Relaxed structures: RuPt2

In RuPt2, every Ru atom was replaced by Rh, Os or Ir. Each began in the structure of RuPt2, and the atoms and the lattice relaxed within its symmetry.

RhPt2 (Immm), relaxed in PBE (VASP):
{"group": "Immm", "cell": {"a": 2.778, "b": 3.916, "c": 8.321}, "sites": [["Pt", "4i", 0, 0, 0.3347], ["Rh", "2a", 0, 0, 0]]}

IrPt2 (Immm), relaxed in PBE (VASP):
{"group": "Immm", "cell": {"a": 2.801, "b": 3.916, "c": 8.335}, "sites": [["Ir", "2a", 0, 0, 0], ["Pt", "4i", 0, 0, 0.335]]}
